Tetragonal BaLuTe2H from first principles

BaLuTe2H was modelled from BaScTe2F (P4/mmm) by replacing Sc by Lu, then replacing F by H.

The geometry is from HSE06 (VASP, 520 eV cutoff) under symmetry constraints. Single-point runs followed with rSCAN (GPAW). Values from r2SCAN (VASP) and the machine-learned potential PET-MAD-S 1.6 follow a separate relaxation.

Computing times, on virtual CPUs of a shared Intel Xeon server
Method | k-points | One run
HSE06 (VASP) | 2×2×3 | not given
r2SCAN (VASP) | 4×4×6 | not given
rSCAN (GPAW) | 4×4×6 | 3 min on 2 CPUs
TASK (GPAW) | 4×4×6 | 97 s on 2 CPUs
DD-PBE0 (VASP) | 3×3×3 | not given
PET-MAD-S 1.6 | n/a | under 1 s on 1 CPU
One run is the wall time to compute the 5-atom cell from scratch, at fixed geometry with those k-points, plus any analysis of its bands, orbitals and charges, which differs between methods. One run of DD-PBE0 (VASP) leaves out the run for its permittivity. Semilocal runs correct the energies, forces and stresses of HSE06 (VASP) for a coarse k-mesh, and a single run's time leaves them out.

Spin-orbit coupling is left out of the properties listed below, though the crystal holds Te. The HSE06 k-mesh is coarse, which can put its gap about 0.1 eV off.

Property | HSE06 | r2SCAN | PET-MAD-S 1.6 | rSCAN
Band gap (eV) | 1.54 | 1.24 | n/a | 1.18
Formation energy (eV/atom) | −1.414 | −1.450 | −1.478 | n/a
Volume per atom (Å³) | 30.04 | 30.08 | 29.91 | n/a
Bulk modulus (GPa) | 45 | 44 | 41 | n/a
Harmonic-mean electron mass (m_e) | n/a | 0.259 | n/a | n/a
Harmonic-mean hole mass (m_e) | n/a | 0.39 | n/a | n/a
Shear modulus (GPa) | 27 | 27 | 29 | n/a

In HSE06 the gap is direct; the valence edge is mainly Te p; the conduction edge is mainly Lu d. PBEsol in the program VASP disagrees on the band gap, giving 0.72 eV. TASK in the program GPAW disagrees on the band gap, giving 1.99 eV.

At 0 K, PBEsol in the program VASP finds a vibration that is very soft or unstable.

The crystal is tetragonal (P4/mmm). Its primitive cell in JSON:
{"lattice_angstrom": [[5.9037, 0.0, 0.0], [0.0, 5.9037, 0.0], [0.0, 0.0, 4.3097]], "species": ["H", "Lu", "Te", "Te", "Ba"], "fractional": [[0.5, 0.5, 0.0], [0.5, 0.5, 0.5], [0.0, 0.5, 0.5], [0.5, 0.0, 0.5], [0.0, 0.0, 0.0]]}

Lu has 2 H at 2.15 and 4 Te at 2.95 Å.